Relaxed structures: Hf2Ag

The amount of Sc in Hf2Ag was varied, by putting it in place of one Hf atom in cells of 27, 15 and 6 atoms. In each cell the atoms and the lattice relaxed.

Hf2Ag (I4/mmm), relaxed in r2SCAN (VASP):
{"group": "I4/mmm", "cell": {"a": 3.199, "c": 11.921}, "sites": [["Ag", "2a", 0, 0, 0], ["Hf", "4e", 0, 0, 0.3353]]}

Hf2Ag (I4/mmm), relaxed in LAK (VASP):
{"group": "I4/mmm", "cell": {"a": 3.249, "c": 12.219}, "sites": [["Ag", "2a", 0, 0, 0], ["Hf", "4e", 0, 0, 0.3337]]}

Sc substituting for Hf in Hf2Ag (I4/mmm), 5.56% Sc, relaxed in r2SCAN (VASP):
{"group": "I4mm", "cell": {"a": 9.593, "c": 11.946}, "sites": [["Ag", "2a", 0, 0, 0.9979], ["Ag", "8c", 0.1694, 0.1694, 0.5007], ["Ag", "8d", 0, 0.3322, 0.9999], ["Hf", "2a", 0, 0, 0.3368], ["Hf", "8c", 0.1661, 0.1661, 0.1656], ["Hf", "8c", 0.1667, 0.1667, 0.8343], ["Hf", "8d", 0, 0.3329, 0.3361], ["Hf", "8d", 0, 0.3348, 0.665], ["Sc", "2a", 0, 0, 0.6588]]}

Sc substituting for Hf in Hf2Ag (I4/mmm), 5.56% Sc, relaxed in PBEsol (VASP):
{"group": "I4mm", "cell": {"a": 9.525, "c": 11.806}, "sites": [["Ag", "2a", 0, 0, 0.9976], ["Ag", "8c", 0.1697, 0.1697, 0.501], ["Ag", "8d", 0, 0.3315, 0.9998], ["Hf", "2a", 0, 0, 0.338], ["Hf", "8c", 0.1659, 0.1659, 0.1655], ["Hf", "8c", 0.1665, 0.1665, 0.8341], ["Hf", "8d", 0, 0.333, 0.3366], ["Hf", "8d", 0, 0.335, 0.6645], ["Sc", "2a", 0, 0, 0.6581]]}

Sc substituting for Hf in Hf2Ag (I4/mmm), 10% Sc, relaxed in r2SCAN (VASP):
{"group": "I4", "cell": {"a": 7.132, "c": 12.017}, "sites": [["Ag", "2a", 0, 0, 0.3977], ["Ag", "8c", 0.1006, 0.3033, 0.9007], ["Hf", "2a", 0, 0, 0.7366], ["Hf", "8c", 0.0991, 0.2987, 0.5659], ["Hf", "8c", 0.1004, 0.3006, 0.2348], ["Sc", "2a", 0, 0, 0.0603]]}

Sc substituting for Hf in Hf2Ag (I4/mmm), 10% Sc, relaxed in PBEsol (VASP):
{"group": "I4", "cell": {"a": 7.086, "c": 11.851}, "sites": [["Ag", "2a", 0, 0, 0.3975], ["Ag", "8c", 0.1006, 0.3029, 0.9009], ["Hf", "2a", 0, 0, 0.7372], ["Hf", "8c", 0.0993, 0.2987, 0.5653], ["Hf", "8c", 0.1003, 0.3006, 0.2351], ["Sc", "2a", 0, 0, 0.0603]]}

Sc substituting for Hf in Hf2Ag (I4/mmm), 25% Sc, relaxed in r2SCAN (VASP):
6
Lattice="-3.1852 3.1852 0 -3.1845 -3.1845 0 1.5923 1.5923 6.0493" pbc="T T T"
Ag 0 0 0.026
Hf -1.592 -1.592 2.026
Sc -1.593 1.593 1.96
Hf -3.185 0 4.06
Hf 0 0 4.054
Ag -1.593 1.593 6.022

Sc substituting for Hf in Hf2Ag (I4/mmm), 25% Sc, relaxed in PBEsol (VASP):
6
Lattice="-3.1619 3.1619 0 -3.1614 -3.1614 0 1.5807 1.5807 5.963" pbc="T T T"
Ag 0 0 0.028
Sc -1.581 1.581 1.926
Hf -1.581 -1.581 1.987
Hf -3.162 0 4.006
Hf 0 0 4.001
Ag -1.581 1.581 5.94

Sc substituting for Hf in Hf2Ag (I4/mmm), 25% Sc, relaxed in LAK (VASP):
6
Lattice="-3.2202 3.2202 0 -3.2251 -3.2251 0 1.6126 1.6126 6.2791" pbc="T T T"
Ag 0 0 0.032
Hf -1.613 -1.613 2.128
Sc -1.61 1.61 2.075
Hf -3.223 -0.002 4.181
Hf 0 0 4.175
Ag -1.61 1.61 6.247

Sc substituting for Hf in Hf2Ag (I4/mmm), 25% Sc, relaxed in PBE (CP2K):
6
Lattice="-3.205 3.205 0 -3.2051 -3.2051 0 1.6025 1.6025 6.084" pbc="T T T"
Ag 0 0 0.035
Hf -1.603 -1.603 2.035
Sc -1.603 1.603 1.975
Hf -3.205 0 4.069
Hf 0 0 4.066
Ag -1.603 1.603 6.074
